Crystal record: Ba2Cd2Se3SO16 (P1)

This crystal was modelled from BaMnS2O8 (R-3) by replacing Mn by Cd, then replacing 75% of the S by Se in an ordered pattern.

r2SCAN: meta-GGA DFT (VASP), gave the structure
HSE06: hybrid DFT (VASP), at the r2SCAN geometry

Computing times, on virtual CPUs of a shared Intel Xeon server
Method | k-points | One run
r2SCAN (VASP) | 4×4×3 | not given
r2SCAN (GPAW) | 4×4×3 | 69 min on 8 CPUs
HSE06 (VASP) | 3×3×2 | not given
One run is the wall time to compute the 24-atom cell from scratch, at fixed geometry with those k-points, plus any analysis of its bands, orbitals and charges, which differs between methods.

The formation energy's elemental references include the S8 molecule.

The crystal is triclinic (P1). Its primitive cell in extended XYZ format, in Å:
24
Lattice="5.1295 -0.001 0.0015 2.5628 -1.4846 -7.577 -0.0017 8.8943 0.0019" pbc="T T T"
O 5.133 0.001 -7.286
O 2.552 4.443 -7.142
O 2.555 7.405 -0.311
O 5.135 2.978 -0.253
O 6.73 -0.074 -5.152
O 3.948 4.403 -5.194
O 0.98 7.454 -2.452
O 3.546 3.045 -2.392
O 4.293 7.552 -5.153
O 1.802 3.25 -5.197
O 3.406 -0.137 -2.441
O 0.852 4.294 -2.411
O 4.436 1.414 -5.137
O 1.867 5.68 -5.205
O 3.309 6.007 -2.436
O 5.857 1.56 -2.399
Se 5.144 -0.001 -5.631
Se 2.565 7.41 -1.973
Se 5.127 2.964 -1.908
S 2.544 4.444 -5.66
Cd 2.554 1.54 -3.806
Cd 5.133 5.868 -3.836
Ba 2.572 7.363 -7.562
Ba 5.114 3.008 -7.525

At 0 K, the machine-learned potential MACE-MPA-0 finds no imaginary vibration in a supercell of 48 atoms.

Band gap (eV): r2SCAN gives 3.90, HSE06 gives 5.16
Formation energy (eV/atom): r2SCAN gives −1.579
Volume per atom (Å³): r2SCAN gives 14.40
Harmonic-mean electron mass (m_e): r2SCAN gives 0.521

In r2SCAN the gap is nearly direct in this ordered cell; the valence edge is mainly O p; the conduction edge is mainly O p and O s.